Relaxed structures: MgSn2I6

In MgSn2I6, every I atom was replaced by Cl or Br. Each began in the structure of MgSn2I6, and the atoms and the lattice relaxed within its symmetry.

MgSn2I6 (C2/m), relaxed in LDA (SIESTA):
{"group": "C2/m", "cell": {"a": 18.103, "b": 4.227, "c": 8.455, "beta": 100.3}, "sites": [["I", "4i", 0.0034, 0.5, 0.7615], ["I", "4i", 0.1512, 0, 0.5841], ["I", "4i", 0.1623, 0, 0.0454], ["Mg", "2a", 0, 0, 0], ["Sn", "4i", 0.17, 0.5, 0.3219]]}

MgSn2Cl6 (C2/m), relaxed in rev-vdW-DF2 (VASP):
{"group": "C2/m", "cell": {"a": 15.927, "b": 3.919, "c": 7.631, "beta": 90.7}, "sites": [["Cl", "4i", 0.0103, 0.5, 0.2224], ["Cl", "4i", 0.1456, 0, 0.511], ["Cl", "4i", 0.1525, 0, 0.9881], ["Mg", "2a", 0, 0, 0], ["Sn", "4i", 0.1805, 0.5, 0.2722]]}

MgSn2Br6 (C2/m), relaxed in rev-vdW-DF2 (VASP):
{"group": "C2/m", "cell": {"a": 16.887, "b": 4.092, "c": 8.008, "beta": 91.82}, "sites": [["Br", "4i", 0.0091, 0.5, 0.2305], ["Br", "4i", 0.1472, 0, 0.519], ["Br", "4i", 0.1544, 0, 0.9888], ["Mg", "2a", 0, 0, 0], ["Sn", "4i", 0.1798, 0.5, 0.2745]]}

MgSn2Br6 (C2/m), relaxed in LDA (SIESTA):
{"group": "C2/m", "cell": {"a": 16.337, "b": 3.981, "c": 7.72, "beta": 91.5}, "sites": [["Br", "4i", 0.0077, 0.5, 0.2369], ["Br", "4i", 0.1444, 0, 0.5277], ["Br", "4i", 0.158, 0, 0.9852], ["Mg", "2a", 0, 0, 0], ["Sn", "4i", 0.1844, 0.5, 0.2753]]}
